Relaxed structures: WMoSi4

Films of WMoSi4 with (110) faces were cut to different thicknesses. Each has the bulk's composition, and bare surfaces. Indices refer to the conventional cell of the ordered crystal (Cmme). On the tetragonal axes of the simpler crystal in which Mo and W aren't told apart, (110) is of the type {112}. The in-plane lattice was held at the bulk's, and all atoms relaxed.

The (110) surface of WMoSi4 (Cmme), 3.9 Å film, relaxed in PBE (VASP):
12
Lattice="9.1216 0 0 0 4.5471 0 0 0 16.2771" pbc="T T F"
Si 5.739 0.118 6.225
Si 1.271 4.442 6.58
Mo 8.038 0.549 7.111
W 3.564 0.485 7.41
Si 5.831 1.797 7.855
Si 8.033 2.857 8.088
Si 1.089 1.666 8.189
Si 3.291 2.726 8.422
W 5.557 4.039 8.867
Mo 1.083 3.975 9.166
Si 7.85 0.081 9.698
Si 3.383 4.405 10.052
